Relaxed structures: CsI3

Films of CsI3 with (010) faces were cut to different thicknesses. Each has the bulk's composition, and bare surfaces. The in-plane lattice was held at the bulk's, and all atoms relaxed.

The (010) surface of CsI3 (Pnma), 6.8 Å film, relaxed in PBEsol (GPAW):
16
Lattice="10.1035 0 0 0 10.8338 0 0 0 16.3986" pbc="T T F"
I 8.637 3.666 6.324
I 6.518 9.083 6.324
I 0.518 1.44 6.422
I 4.533 6.857 6.422
I 2.624 4.681 6.503
I 2.428 10.098 6.503
Cs 5.291 1.902 6.696
Cs 9.864 7.319 6.696
Cs 0.24 3.515 9.703
Cs 4.812 8.931 9.703
I 7.676 0.736 9.895
I 7.48 6.153 9.895
I 5.57 3.977 9.976
I 9.585 9.394 9.976
I 3.585 1.751 10.075
I 1.466 7.168 10.075

The (010) surface of CsI3 (Pnma), 13.6 Å film, relaxed in PBEsol (GPAW):
32
Lattice="10.1035 0 0 0 10.8338 0 0 0 23.1959" pbc="T T F"
I 0.511 1.506 6.448
I 8.635 3.735 6.396
I 4.541 6.923 6.448
I 6.52 9.152 6.396
I 2.637 4.742 6.501
I 2.415 10.159 6.501
Cs 5.301 1.951 6.604
Cs 9.854 7.368 6.604
Cs 0.296 3.526 9.811
Cs 4.756 8.943 9.811
I 7.641 0.811 9.913
I 5.619 4.057 9.935
I 7.514 6.228 9.913
I 9.536 9.474 9.935
I 3.645 1.8 9.965
I 1.407 7.217 9.965
I 8.696 3.617 13.231
I 6.459 9.034 13.231
I 0.567 1.36 13.261
I 2.589 4.606 13.283
I 4.484 6.777 13.261
I 2.463 10.023 13.283
Cs 5.348 1.891 13.385
Cs 9.808 7.308 13.385
Cs 0.249 3.466 16.592
Cs 4.803 8.883 16.592
I 7.689 0.675 16.695
I 5.562 3.911 16.748
I 7.466 6.092 16.695
I 9.593 9.328 16.748
I 3.583 1.682 16.8
I 1.468 7.099 16.8

The (010) surface of CsI3 (Pnma), 17.0 Å film, relaxed in PBEsol (GPAW):
40
Lattice="10.1035 0 0 0 10.8338 0 0 0 26.5946" pbc="T T F"
I 8.634 3.676 6.421
I 6.521 9.093 6.421
I 0.51 1.446 6.468
I 2.639 4.68 6.514
I 4.542 6.863 6.468
I 2.413 10.097 6.514
Cs 5.304 1.888 6.581
Cs 9.852 7.305 6.581
I 7.642 0.77 9.903
I 3.637 1.764 9.933
Cs 0.288 3.483 9.855
I 5.611 4.02 9.915
I 7.513 6.187 9.903
I 1.415 7.181 9.933
Cs 4.764 8.9 9.855
I 9.544 9.437 9.915
I 0.567 1.357 13.297
Cs 5.387 1.875 13.297
I 8.708 3.622 13.297
I 2.599 4.596 13.297
I 4.484 6.774 13.297
Cs 9.768 7.292 13.297
I 6.447 9.038 13.297
I 2.452 10.013 13.297
I 7.642 0.77 16.692
I 3.637 1.764 16.662
Cs 0.288 3.483 16.74
I 5.611 4.02 16.68
I 7.513 6.187 16.692
I 1.415 7.181 16.662
Cs 4.764 8.9 16.74
I 9.544 9.437 16.68
Cs 5.304 1.888 20.013
Cs 9.852 7.305 20.013
I 0.51 1.446 20.127
I 2.639 4.68 20.081
I 4.542 6.863 20.127
I 2.413 10.097 20.081
I 8.634 3.676 20.174
I 6.521 9.093 20.174
